Y2ScInN4 (P4mm)

The starting structure is that of ScN (Fm-3m), with 1/2 of the Sc replaced by Y and 1/4 of the Sc replaced by In in one ordered arrangement.

How was it computed?
Quantum ESPRESSO relaxed the cell in PBEsol, with GBRV 1.5 ultrasoft PBEsol pseudopotentials, cutoffs of 50 Ry for the orbitals and 400 Ry for the density, and Gaussian smearing of 0.02 eV. That geometry also served for SCAN (VASP). A copy was also relaxed with the machine-learned potential PET-OMat-S.

Computing times, on virtual CPUs of a shared server
Method | k-points | One run
PBEsol (Quantum ESPRESSO) | 7×7×3 | 2.7 min on 1 CPU
SCAN (VASP) | 7×7×3 | not given
PET-OMat-S | n/a | under 1 s on 1 CPU
One run is the wall time to compute the 8-atom cell from scratch, at fixed geometry with those k-points, plus any analysis of its bands, orbitals and charges, which differs between methods.

Where are the atoms?
The crystal is tetragonal (P4mm). Its primitive cell in fractional coordinates:
a, b, c = 3.351, 3.351, 9.384 Å; α, β, γ = 90°, 90°, 90°
N 0 0 0.2535
N 0.5 0.5 0.4903
N 0 0 0.751
N 0.5 0.5 0.0138
Sc 0.5 0.5 0.2532
Y 0 0 0.0072
Y 0.5 0.5 0.7395
In 0 0 0.4914

Y has 6 N at 2.31 to 2.57 Å; Sc has 6 N at 2.23 to 2.37 Å; In has 6 N at 2.23 to 2.44 Å.

What does the calculation predict?
Property | Method and value
Band gap (eV) | PBEsol gives 0.34, SCAN gives 0.81
Formation energy (eV/atom) | PBEsol gives −1.380, PET-OMat-S gives −1.277
Volume per atom (Å³) | PBEsol gives 13.17, PET-OMat-S gives 13.60
Harmonic-mean electron mass (m_e) | PBEsol gives 0.209
Harmonic-mean hole mass (m_e) | PBEsol gives 0.37
Highest TO phonon at Γ (cm⁻¹) | PBEsol gives 606, PET-OMat-S gives 590

In PBEsol the gap is direct; the valence edge is mainly N p; the conduction edge is mainly Y d and Sc d.

What is known of its stability?
At 0 K, PBEsol finds a vibration that is very soft or unstable, though PBEsol in the program GPAW finds no imaginary vibration at the zone centre.